Relaxed structures: Tb4PtGa12

In Tb4PtGa12, one Ga atom in 24 (12-fold site) was replaced by Al or Ge. All runs used one cell of 34 atoms, in which the atoms and the lattice relaxed.

Tb4PtGa12 (Im-3m), spin-polarized, relaxed in PBEsol (our DFT code):
{"group": "Im-3m", "cell": {"a": 8.485}, "sites": [["Ga", "12d", 0, 0.25, 0.5], ["Ga", "12e", 0, 0, 0.2975], ["Pt", "2a", 0, 0, 0], ["Tb", "8c", 0.25, 0.25, 0.25]]}

Tb4PtGa12 (Im-3m), spin-polarized, relaxed in BEEF-vdW (VASP):
{"group": "Im-3m", "cell": {"a": 8.711}, "sites": [["Ga", "12d", 0, 0.25, 0.5], ["Ga", "12e", 0, 0, 0.2966], ["Pt", "2a", 0, 0, 0], ["Tb", "8c", 0.25, 0.25, 0.25]]}

Tb4PtGa12 (Im-3m), spin-polarized, relaxed in r2SCAN (our DFT code):
{"group": "Im-3m", "cell": {"a": 8.554}, "sites": [["Ga", "12d", 0, 0.25, 0.5], ["Ga", "12e", 0, 0, 0.298], ["Pt", "2a", 0, 0, 0], ["Tb", "8c", 0.25, 0.25, 0.25]]}

Al substituting for Ga (12-fold site) in Tb4PtGa12 (Im-3m), 1 in 24, spin-polarized, relaxed in PBEsol (our DFT code):
{"group": "P-4m2", "cell": {"a": 8.496, "c": 8.469}, "sites": [["Al", "1c", 0.5, 0.5, 0.5], ["Ga", "1a", 0, 0, 0], ["Ga", "1b", 0.5, 0.5, 0], ["Ga", "1d", 0, 0, 0.5], ["Ga", "2g", 0, 0.5, 0.5469], ["Ga", "2g", 0, 0.5, 0.9512], ["Ga", "4j", 0, 0.2026, 0.2493], ["Ga", "4j", 0, 0.2502, 0.7504], ["Ga", "4k", 0.2517, 0.5, 0.7482], ["Ga", "4k", 0.2966, 0.5, 0.2518], ["Pt", "2g", 0, 0.5, 0.2488], ["Tb", "4h", 0.2503, 0.2503, 0], ["Tb", "4i", 0.2486, 0.2486, 0.5]]}
